Relaxed structures: HfSe2

One point defect at a time was put into strained HfSe2: Se vacancy; Hf vacancy; H interstitial. The perfect cell has 27 atoms. Its lattice was held, and the atoms relaxed.

A neutral Se vacancy in HfSe2 (P-3m1), under -1.5% of biaxial strain in the (0001) plane, 27-atom cell, relaxed in PBE+D3(BJ) (VASP):
{"group": "R3m", "cell": {"a": 10.98, "c": 18.352}, "sites": [["Hf", "9b", 0.0876, 0.5438, 0.2129], ["Hf", "9b", 0.1101, 0.555, 0.5613], ["Hf", "9b", 0.1106, 0.2211, 0.2227], ["Se", "3a", 0, 0, 0.3109], ["Se", "3a", 0, 0, 0.9811], ["Se", "9b", 0.2094, 0.1047, 0.7985], ["Se", "9b", 0.2179, 0.1089, 0.4696], ["Se", "9b", 0.2212, 0.4425, 0.8026], ["Se", "18c", 0.0021, 0.3266, 0.6437]]}

A neutral Hf vacancy in HfSe2 (P-3m1), under -1.5% of biaxial strain in the (0001) plane, 27-atom cell, relaxed in PBE+D3(BJ) (VASP):
{"group": "R-3m", "cell": {"a": 10.98, "c": 18.352}, "sites": [["Hf", "6c", 0, 0, 0.3332], ["Hf", "18f", 0, 0.3285, 0], ["Se", "18h", 0.1071, 0.5535, 0.578], ["Se", "18h", 0.1109, 0.2218, 0.2461], ["Se", "18h", 0.111, 0.222, 0.5785]]}

A neutral H interstitial in HfSe2 (P-3m1), under -1.5% of biaxial strain in the (0001) plane, 27-atom cell, relaxed in PBE+D3(BJ) (VASP):
28
Lattice="-5.49 3.1696 -6.1174 -5.49 -3.1696 6.1174 0 6.3393 6.1174" pbc="T T T"
Se -5.467 1.033 -1.569
Se -9.247 1.105 -1.647
Se -1.789 1.02 -1.548
Se -7.311 4.177 -1.547
Se -3.641 4.193 -1.543
Se -5.468 7.365 -1.548
Hf -7.299 6.31 0.04
Hf -5.472 3.146 0.075
Hf -1.816 3.129 0.07
Hf -9.14 3.197 0.11
Hf -3.646 6.295 0.069
Hf -5.48 9.444 0.108
Se -7.317 2.078 1.663
Se -3.644 2.069 1.674
Se -5.48 5.253 1.677
H -7.659 7.152 4.376
Se -5.479 1.035 4.571
Se -7.317 4.215 4.573
Se -3.643 4.196 4.559
Hf -5.478 3.135 6.164
Hf -7.281 6.263 6.242
Hf -3.644 6.306 6.166
Se -5.462 -1.101 7.794
Se -7.298 2.077 7.791
Se -3.65 2.114 7.802
Se -9.129 5.241 7.814
Se -1.821 5.24 7.788
Se -5.472 5.251 7.801
